Relaxed structures: Au2In3Sn

One point defect at a time was put into Au2In3Sn: In vacancy (site 3 of 3); Au-on-Sn antisite; In interstitial. The perfect cell has 24 atoms. Its lattice was held, and the atoms relaxed.

A neutral In vacancy (site 3 of 3) in Au2In3Sn (R3m), 24-atom cell, relaxed in PBEsol (VASP):
{"group": "R3m", "cell": {"a": 9.297, "c": 22.768}, "sites": [["Au", "3a", 0, 0, 0.5007], ["Au", "3a", 0, 0, 0.9989], ["Au", "9b", 0.0049, 0.5024, 0.5019], ["Au", "9b", 0.1692, 0.3383, 0.3317], ["In", "3a", 0, 0, 0.1258], ["In", "3a", 0, 0, 0.8744], ["In", "9b", 0.0007, 0.5003, 0.8723], ["In", "9b", 0.0112, 0.5056, 0.1216], ["In", "9b", 0.1673, 0.3346, 0.7107], ["Sn", "3a", 0, 0, 0.6243], ["Sn", "9b", 0.1716, 0.3432, 0.9614]]}

A neutral Au-on-Sn antisite in Au2In3Sn (R3m), 24-atom cell, relaxed in PBEsol (VASP):
{"group": "R3m", "cell": {"a": 9.297, "c": 22.768}, "sites": [["Au", "3a", 0, 0, 0.1257], ["Au", "3a", 0, 0, 0.5005], ["Au", "3a", 0, 0, 0.9995], ["Au", "9b", 0.0063, 0.5031, 0.5003], ["Au", "9b", 0.1689, 0.3379, 0.333], ["In", "3a", 0, 0, 0.3726], ["In", "3a", 0, 0, 0.6242], ["In", "3a", 0, 0, 0.8772], ["In", "9b", 0.0144, 0.5072, 0.8735], ["In", "9b", 0.1669, 0.3338, 0.9587], ["In", "9b", 0.1724, 0.3447, 0.7101], ["Sn", "9b", 0.0016, 0.5008, 0.1246]]}

A neutral In interstitial in Au2In3Sn (R3m), 24-atom cell, relaxed in PBEsol (VASP):
{"group": "R3m", "cell": {"a": 9.297, "c": 22.768}, "sites": [["Au", "3a", 0, 0, 0.4978], ["Au", "3a", 0, 0, 0.9994], ["Au", "9b", 0.0014, 0.5007, 0.5011], ["Au", "9b", 0.1692, 0.3385, 0.3341], ["In", "3a", 0, 0, 0.1181], ["In", "3a", 0, 0, 0.2464], ["In", "3a", 0, 0, 0.379], ["In", "3a", 0, 0, 0.8725], ["In", "9b", 0.0036, 0.5018, 0.3781], ["In", "9b", 0.1681, 0.3363, 0.4582], ["In", "9b", 0.1747, 0.3494, 0.2049], ["Sn", "3a", 0, 0, 0.6247], ["Sn", "9b", 0.0129, 0.5064, 0.6278]]}
